Crystal record: Nb2Ti3Si4 (P21/c)

Nb2Ti3Si4 was built from Zr2Ti3Si4 (P21/c) by replacing Zr by Nb.

Method
The geometry is from r2SCAN (VASP, 500 eV cutoff) under symmetry constraints. Values from the machine-learned potential PET-OMAD-S follow a separate relaxation.

Computing times, on virtual CPUs of a shared Intel Xeon server
Method | k-points | One run
r2SCAN (VASP) | 5×5×5 | not given
r2SCAN (GPAW) | 5×5×5 | 8.3 min on 8 CPUs
MS-PBEl (VASP) | 5×5×5 | not given
HSE06 (VASP) | 3×3×3 | not given
PET-OMAD-S | n/a | under 1 s on 1 CPU
One run is the wall time to compute the 18-atom cell from scratch, at fixed geometry with those k-points, plus any analysis of its bands, orbitals and charges, which differs between methods.

Structure
The crystal is monoclinic (P21/c). Its primitive cell in POSCAR format:
Nb2Ti3Si4
1.0
6.6737 0 -0.0027
0 6.6573 0
-2.1238 0 6.1213
Si Ti Nb
8 6 4
Direct
0.012 0.6266 0.1314
0.988 0.3734 0.8686
0.988 0.1266 0.3686
0.012 0.8734 0.6314
0.4262 0.0342 0.1485
0.5738 0.9658 0.8515
0.5738 0.5342 0.3515
0.4262 0.4658 0.6485
0 0.5 0.5
0 0 0
0.2501 0.1778 0.7555
0.7499 0.8222 0.2445
0.7499 0.6778 0.7445
0.2501 0.3222 0.2555
0.3106 0.6721 0.9422
0.6894 0.3279 0.0578
0.6894 0.1721 0.5578
0.3106 0.8279 0.4422

Properties
Property | Method and value
Formation energy (eV/atom) | r2SCAN gives −0.818, PET-OMAD-S gives −0.840
Volume per atom (Å³) | r2SCAN gives 15.11, PET-OMAD-S gives 14.86
Bulk modulus (GPa) | PET-OMAD-S gives 158

It has no band gap in r2SCAN.

Stability
At 0 K, PET-OMAD-S finds no imaginary vibration at the zone centre.